Monoclinic NbW3Si8 from first principles

NbW3Si8 was derived from TaW3Si8 (C2/m; itself made from WSi2 by substitution) by replacing Ta by Nb.

Method
The geometry is from PBE (VASP, 450 eV cutoff) under symmetry constraints. Values from the machine-learned potential MACE-MPA-0 follow a separate relaxation.

Computing times, on virtual CPUs of a shared server
Method | k-points | One run
PBE (VASP) | 10×10×3 | 4.3 min on 2 CPUs
MACE-MPA-0 | n/a | under 1 s on 1 CPU
One run is the wall time to compute the 12-atom cell from scratch, at fixed geometry with those k-points, plus any analysis of its bands, orbitals and charges, which differs between methods.

The density of states is a broadened average over interpolated bands, and can be 20% or more from the value at the Fermi level itself.

Structure
The crystal is monoclinic (C2/m). Its primitive cell in fractional coordinates:
a, b, c = 4.588, 4.588, 12.577 Å; α, β, γ = 105.95°, 105.95°, 41.35°
Si 0.4976 0.4976 0.8314
Si 0.2479 0.2479 0.9135
Si 0.7521 0.7521 0.0865
Si 0.5024 0.5024 0.1686
Si 0.9999 0.9999 0.3342
Si 0.7511 0.7511 0.4172
Si 0.2489 0.2489 0.5828
Si 0.0001 0.0001 0.6658
Nb 0 0 0
W 0.7479 0.7479 0.7463
W 0.2521 0.2521 0.2537
W 0.5 0.5 0.5

Properties
Method | Formation energy (eV/atom) | Volume per atom (Å³) | Bulk modulus (GPa) | Density of states within 0.4 eV of E_F (states/eV per atom)
PBE | −0.374 | 13.93 | n/a | 0.22
MACE-MPA-0 | −0.393 | 13.74 | 274 | n/a

It has no band gap in PBE, and the states at the Fermi level are mainly W d and Nb d.

Stability
At 0 K, MACE-MPA-0 finds no imaginary vibration in a supercell of 48 atoms.